Ga2TeSH2 (P1)

This crystal was derived from GaSH (P1) by replacing 50% of the S by Te in an ordered pattern.

Our DFT code relaxed the cell in r2SCAN+D3(BJ), with our DFT code's soft PAW datasets, plane waves to 500 eV, Gaussian smearing of 0.02 eV. A copy was also relaxed with the hybrid HSE06+D3(BJ) (our DFT code).

Computing times, on virtual CPUs of a shared AMD EPYC server
Method | k-points | One run
r2SCAN+D3(BJ) (our DFT code) | 7×4×3 | 2 min on 1 CPU
GLLB-SC (GPAW) | 7×4×3 | not given
HISS (our DFT code) | 4×2×2 | 71 s on 1 CPU
HSE06+D3(BJ) (our DFT code) | 4×3×2 | 97 s on 1 CPU
One run is the wall time to compute the 12-atom cell from scratch, at fixed geometry with those k-points, plus any analysis of its bands, orbitals and charges, which differs between methods. Semilocal runs correct the energies, forces and stresses of HSE06+D3(BJ) (our DFT code) for a coarse k-mesh, and a single run's time leaves them out.

An atom moved by 0.9 Å as the cell relaxed, so its bonds may not be those that it was built with. Spin-orbit coupling is left out of the properties listed below, though the crystal holds Te. The formation energy's elemental references include the S8 molecule. HSE06+D3(BJ) (our DFT code): In tests on layered crystals, this functional made a layer's own lattice about 1% too small, and put the layers about 3% too close. The HSE06+D3(BJ) k-mesh is coarse, which can put its gap about 0.05 eV off.

data_Ga2TeSH2
_symmetry_space_group_name_H-M 'P1'
_symmetry_Int_Tables_number 1
_cell_length_a 3.84
_cell_length_b 6.583
_cell_length_c 10.774
_cell_angle_alpha 107.45
_cell_angle_beta 99.72
_cell_angle_gamma 90.01
loop_
_atom_site_label
_atom_site_fract_x
_atom_site_fract_y
_atom_site_fract_z
H1 0.775 0.6894 0.6328
H2 0.236 0.4147 0.6316
H3 0.8468 0.7617 0.6006
H4 0.3793 0.3711 0.5941
Te1 0.4322 0.0991 0.8567
S1 0.954 0.6205 0.9008
Te2 0.1769 0.8512 0.37
S2 0.6552 0.3294 0.3268
Ga1 0.9965 0.9905 0.9921
Ga2 0.4986 0.5086 0.995
Ga3 0.6127 0.6089 0.235
Ga4 0.1102 0.1258 0.232

Property | r2SCAN+D3(BJ) | HSE06+D3(BJ)
Band gap (eV) | 1.76 | 2.24
Formation energy (eV/atom) | −0.384 | −0.369
Volume per atom (Å³) | 21.31 | 20.32
Harmonic-mean electron mass (m_e) | 0.332 | 0.332

In r2SCAN+D3(BJ) the gap is nearly direct in this ordered cell; the valence edge is mainly S p and Te p.

At 0 K, r2SCAN+D3(BJ) finds no imaginary vibration at the zone centre, though rVV10 in our DFT code finds it unstable against strain.